Crystal record: SrPdRhGe2 (I-4m2)

SrPdRhGe2 was built from CaPdRhGe2 (I-4m2) by replacing Ca by Sr.

The geometry is from r2SCAN (our DFT code, 500 eV cutoff) under symmetry constraints. Values from PBEsol (our DFT code) follow a separate relaxation.

Computing times, on virtual CPUs of a shared AMD EPYC server
Method | k-points | One run
r2SCAN (our DFT code) | 10×10×10 | 71 s on 1 CPU
PBEsol (our DFT code) | 10×10×10 | 53 s on 1 CPU
LAK (VASP) | 10×10×10 | not given
MS-B86bl (VASP) | 10×10×10 | not given
HSE06 (our DFT code) | 8×8×8 | 65 s on 6 CPUs
One run is the wall time to compute the 5-atom cell from scratch, at fixed geometry with those k-points, plus any analysis of its bands, orbitals and charges, which differs between methods.

The plasma energy is the unscreened one, from the bands' slopes on the Fermi surface, which was sampled on a fine grid of its own, and not on the k-mesh. It is not the plasmon's energy, which is shifted by transitions between bands. Among metals that have been measured, Drude fits to optical data mostly come within 10% of such values for simple and noble metals. They are up to about 40% lower for transition metals and their compounds, and lower still for strongly correlated ones. The mean over directions is a root mean square. The resistivity is only the part that phonons cause in a perfect, ordered crystal, by the Boltzmann equation with harmonic phonons and no thermal expansion. In tests, half of 74 compounds measured 1.1 to 2 times r2SCAN's value, or 1.2 to 2.1 times PBEsol's, in part from their defects. A quarter measured more, carbides often several times as much, and a few about a third less than was computed. The mean over directions is the inverse of the mean conductivity, and is near a polycrystal's value.

data_SrPdRhGe2
_symmetry_space_group_name_H-M 'I-4m2'
_symmetry_Int_Tables_number 119
_cell_length_a 4.273
_cell_length_b 4.273
_cell_length_c 10.636
_cell_angle_alpha 90
_cell_angle_beta 90
_cell_angle_gamma 90
loop_
_atom_site_label
_atom_site_fract_x
_atom_site_fract_y
_atom_site_fract_z
Sr1 0 0 0
Ge1 0 0 0.3701
Rh1 0.5 0 0.25
Pd1 0 0.5 0.25

Property | r2SCAN | PBEsol
Formation energy (eV/atom) | −0.751 | −0.738
Volume per atom (Å³) | 19.42 | 18.89
Resistivity from phonons at 300 K (mean over directions), in μΩ cm | n/a | 29.2
Drude plasma energy (mean over directions), in eV | 4.33 | 4.21

It has no band gap in r2SCAN. It has none in HSE06 either.

At 0 K, PBEsol finds no imaginary vibration in a supercell of 320 atoms, though the hybrid HSE06 in our DFT code finds it unstable against strain.